Relaxed structures: AgCuZnSiSe4

In AgCuZnSiSe4, every Zn atom was replaced by Mg, Cd or Hg. Each began in the structure of AgCuZnSiSe4, and the atoms and the lattice relaxed within its symmetry.

AgCuZnSiSe4 (I-4), relaxed in r2SCAN (our DFT code):
{"group": "I-4", "cell": {"a": 5.589, "c": 11.577}, "sites": [["Ag", "2a", 0, 0, 0], ["Cu", "2b", 0, 0, 0.5], ["Se", "8g", 0.2198, 0.2491, 0.3674], ["Si", "2c", 0, 0.5, 0.25], ["Zn", "2d", 0, 0.5, 0.75]]}

AgCuZnSiSe4 (I-4), relaxed in AM05 (VASP):
{"group": "I-4", "cell": {"a": 5.586, "c": 11.448}, "sites": [["Ag", "2a", 0, 0, 0], ["Cu", "2b", 0, 0, 0.5], ["Se", "8g", 0.2216, 0.2488, 0.3693], ["Si", "2c", 0, 0.5, 0.25], ["Zn", "2d", 0, 0.5, 0.75]]}

AgCuZnSiSe4 (I-4), relaxed in r2SCAN+D3(BJ)-ATM (our DFT code):
{"group": "I-4", "cell": {"a": 5.564, "c": 11.529}, "sites": [["Ag", "2a", 0, 0, 0], ["Cu", "2b", 0, 0, 0.5], ["Se", "8g", 0.2202, 0.2487, 0.3675], ["Si", "2c", 0, 0.5, 0.25], ["Zn", "2d", 0, 0.5, 0.75]]}

AgCuZnSiSe4 (I-4), relaxed in SCAN+rVV10 (VASP):
{"group": "I-4", "cell": {"a": 5.557, "c": 11.494}, "sites": [["Ag", "2a", 0, 0, 0], ["Cu", "2b", 0, 0, 0.5], ["Se", "8g", 0.2208, 0.2485, 0.3681], ["Si", "2c", 0, 0.5, 0.25], ["Zn", "2d", 0, 0.5, 0.75]]}

AgCuZnSiSe4 (I-4), relaxed in SCAN0 (VASP):
{"group": "I-4", "cell": {"a": 5.557, "c": 11.614}, "sites": [["Ag", "2a", 0, 0, 0], ["Cu", "2b", 0, 0, 0.5], ["Se", "8g", 0.2197, 0.2514, 0.3659], ["Si", "2c", 0, 0.5, 0.25], ["Zn", "2d", 0, 0.5, 0.75]]}

AgCuMgSiSe4 (I-4), relaxed in r2SCAN (our DFT code):
{"group": "I-4", "cell": {"a": 5.772, "c": 11.267}, "sites": [["Ag", "2a", 0, 0, 0], ["Cu", "2b", 0, 0, 0.5], ["Mg", "2d", 0, 0.5, 0.75], ["Se", "8g", 0.2107, 0.2573, 0.3705], ["Si", "2c", 0, 0.5, 0.25]]}

AgCuMgSiSe4 (I-4), relaxed in AM05 (VASP):
{"group": "I-4", "cell": {"a": 5.771, "c": 11.147}, "sites": [["Ag", "2a", 0, 0, 0], ["Cu", "2b", 0, 0, 0.5], ["Mg", "2d", 0, 0.5, 0.75], ["Se", "8g", 0.2118, 0.2581, 0.3728], ["Si", "2c", 0, 0.5, 0.25]]}

AgCuMgSiSe4 (I-4), relaxed in r2SCAN+D3(BJ)-ATM (our DFT code):
{"group": "I-4", "cell": {"a": 5.75, "c": 11.205}, "sites": [["Ag", "2a", 0, 0, 0], ["Cu", "2b", 0, 0, 0.5], ["Mg", "2d", 0, 0.5, 0.75], ["Se", "8g", 0.2111, 0.2569, 0.3706], ["Si", "2c", 0, 0.5, 0.25]]}

AgCuMgSiSe4 (I-4), relaxed in SCAN+rVV10 (VASP):
{"group": "I-4", "cell": {"a": 5.74, "c": 11.189}, "sites": [["Ag", "2a", 0, 0, 0], ["Cu", "2b", 0, 0, 0.5], ["Mg", "2d", 0, 0.5, 0.75], ["Se", "8g", 0.2117, 0.2569, 0.3711], ["Si", "2c", 0, 0.5, 0.25]]}

AgCuMgSiSe4 (I-4), relaxed in SCAN0 (VASP):
{"group": "I-4", "cell": {"a": 5.727, "c": 11.295}, "sites": [["Ag", "2a", 0, 0, 0], ["Cu", "2b", 0, 0, 0.5], ["Mg", "2d", 0, 0.5, 0.75], ["Se", "8g", 0.2114, 0.259, 0.3689], ["Si", "2c", 0, 0.5, 0.25]]}

AgCuCdSiSe4 (I-4), relaxed in AM05 (VASP):
{"group": "I-4", "cell": {"a": 5.803, "c": 11.223}, "sites": [["Ag", "2a", 0, 0, 0], ["Cd", "2d", 0, 0.5, 0.75], ["Cu", "2b", 0, 0, 0.5], ["Se", "8g", 0.2079, 0.262, 0.3753], ["Si", "2c", 0, 0.5, 0.25]]}

AgCuCdSiSe4 (I-4), relaxed in r2SCAN+D3(BJ)-ATM (our DFT code):
{"group": "I-4", "cell": {"a": 5.81, "c": 11.201}, "sites": [["Ag", "2a", 0, 0, 0], ["Cd", "2d", 0, 0.5, 0.75], ["Cu", "2b", 0, 0, 0.5], ["Se", "8g", 0.2058, 0.262, 0.3738], ["Si", "2c", 0, 0.5, 0.25]]}

AgCuCdSiSe4 (I-4), relaxed in SCAN+rVV10 (VASP):
{"group": "I-4", "cell": {"a": 5.804, "c": 11.174}, "sites": [["Ag", "2a", 0, 0, 0], ["Cd", "2d", 0, 0.5, 0.75], ["Cu", "2b", 0, 0, 0.5], ["Se", "8g", 0.2061, 0.262, 0.3745], ["Si", "2c", 0, 0.5, 0.25]]}

AgCuCdSiSe4 (I-4), relaxed in SCAN0 (VASP):
{"group": "I-4", "cell": {"a": 5.783, "c": 11.316}, "sites": [["Ag", "2a", 0, 0, 0], ["Cd", "2d", 0, 0.5, 0.75], ["Cu", "2b", 0, 0, 0.5], ["Se", "8g", 0.2059, 0.264, 0.3719], ["Si", "2c", 0, 0.5, 0.25]]}

AgCuCdSiSe4 (I-4), relaxed in LDA (CP2K):
{"group": "I-4", "cell": {"a": 5.742, "c": 11.111}, "sites": [["Ag", "2a", 0, 0, 0], ["Cd", "2d", 0, 0.5, 0.75], ["Cu", "2b", 0, 0, 0.5], ["Se", "8g", 0.2089, 0.2611, 0.3759], ["Si", "2c", 0, 0.5, 0.25]]}

AgCuHgSiSe4 (I-4), relaxed in AM05 (VASP):
{"group": "I-4", "cell": {"a": 5.833, "c": 11.175}, "sites": [["Ag", "2a", 0, 0, 0], ["Cu", "2b", 0, 0, 0.5], ["Hg", "2d", 0, 0.5, 0.75], ["Se", "8g", 0.2063, 0.2636, 0.3766], ["Si", "2c", 0, 0.5, 0.25]]}

AgCuHgSiSe4 (I-4), relaxed in SCAN+rVV10 (VASP):
{"group": "I-4", "cell": {"a": 5.821, "c": 11.141}, "sites": [["Ag", "2a", 0, 0, 0], ["Cu", "2b", 0, 0, 0.5], ["Hg", "2d", 0, 0.5, 0.75], ["Se", "8g", 0.2047, 0.2634, 0.3757], ["Si", "2c", 0, 0.5, 0.25]]}

AgCuHgSiSe4 (I-4), relaxed in SCAN0 (VASP):
{"group": "I-4", "cell": {"a": 5.776, "c": 11.359}, "sites": [["Ag", "2a", 0, 0, 0], ["Cu", "2b", 0, 0, 0.5], ["Hg", "2d", 0, 0.5, 0.75], ["Se", "8g", 0.2052, 0.2646, 0.3725], ["Si", "2c", 0, 0.5, 0.25]]}

AgCuHgSiSe4 (I-4), relaxed in LDA (CP2K):
{"group": "I-4", "cell": {"a": 5.772, "c": 11.052}, "sites": [["Ag", "2a", 0, 0, 0], ["Cu", "2b", 0, 0, 0.5], ["Hg", "2d", 0, 0.5, 0.75], ["Se", "8g", 0.2076, 0.2625, 0.377], ["Si", "2c", 0, 0.5, 0.25]]}

AgCuCdSiSe4 (I-4), held on the lattice of AgCuZnSiSe4, relaxed in r2SCAN (our DFT code):
{"group": "I-4", "cell": {"a": 5.589, "c": 11.578}, "sites": [["Ag", "2a", 0, 0, 0], ["Cd", "2d", 0, 0.5, 0.75], ["Cu", "2b", 0, 0, 0.5], ["Se", "8g", 0.2071, 0.2605, 0.3731], ["Si", "2c", 0, 0.5, 0.25]]}

AgCuCdSiSe4 (I-4), held on the lattice of AgCuZnSiSe4, relaxed in PBEsol (our DFT code):
{"group": "I-4", "cell": {"a": 5.57, "c": 11.399}, "sites": [["Ag", "2a", 0, 0, 0], ["Cd", "2d", 0, 0.5, 0.75], ["Cu", "2b", 0, 0, 0.5], ["Se", "8g", 0.2096, 0.2596, 0.3751], ["Si", "2c", 0, 0.5, 0.25]]}

AgCuCdSiSe4 (I-4), held on the lattice of AgCuZnSiSe4, relaxed in AM05 (VASP):
{"group": "I-4", "cell": {"a": 5.585, "c": 11.448}, "sites": [["Ag", "2a", 0, 0, 0], ["Cd", "2d", 0, 0.5, 0.75], ["Cu", "2b", 0, 0, 0.5], ["Se", "8g", 0.2092, 0.2603, 0.3749], ["Si", "2c", 0, 0.5, 0.25]]}

AgCuCdSiSe4 (I-4), held on the lattice of AgCuZnSiSe4, relaxed in r2SCAN+D3(BJ)-ATM (our DFT code):
{"group": "I-4", "cell": {"a": 5.564, "c": 11.529}, "sites": [["Ag", "2a", 0, 0, 0], ["Cd", "2d", 0, 0.5, 0.75], ["Cu", "2b", 0, 0, 0.5], ["Se", "8g", 0.2074, 0.2603, 0.3733], ["Si", "2c", 0, 0.5, 0.25]]}

AgCuCdSiSe4 (I-4), held on the lattice of AgCuZnSiSe4, relaxed in SCAN+rVV10 (VASP):
{"group": "I-4", "cell": {"a": 5.556, "c": 11.496}, "sites": [["Ag", "2a", 0, 0, 0], ["Cd", "2d", 0, 0.5, 0.75], ["Cu", "2b", 0, 0, 0.5], ["Se", "8g", 0.2077, 0.2603, 0.374], ["Si", "2c", 0, 0.5, 0.25]]}

AgCuCdSiSe4 (I-4), held on the lattice of AgCuZnSiSe4, relaxed in SCAN0 (VASP):
{"group": "I-4", "cell": {"a": 5.558, "c": 11.623}, "sites": [["Ag", "2a", 0, 0, 0], ["Cd", "2d", 0, 0.5, 0.75], ["Cu", "2b", 0, 0, 0.5], ["Se", "8g", 0.2074, 0.2622, 0.3716], ["Si", "2c", 0, 0.5, 0.25]]}

AgCuCdSiSe4 (I-4), held on the lattice of AgCuZnSiSe4, relaxed in HSE06 (VASP):
{"group": "I-4", "cell": {"a": 5.6, "c": 11.708}, "sites": [["Ag", "2a", 0, 0, 0], ["Cd", "2d", 0, 0.5, 0.75], ["Cu", "2b", 0, 0, 0.5], ["Se", "8g", 0.2075, 0.2627, 0.3715], ["Si", "2c", 0, 0.5, 0.25]]}

AgCuCdSiSe4 (I-4), held on the lattice of AgCuZnSiSe4, relaxed in LDA (CP2K):
{"group": "I-4", "cell": {"a": 5.529, "c": 11.33}, "sites": [["Ag", "2a", 0, 0, 0], ["Cd", "2d", 0, 0.5, 0.75], ["Cu", "2b", 0, 0, 0.5], ["Se", "8g", 0.21, 0.2596, 0.3752], ["Si", "2c", 0, 0.5, 0.25]]}
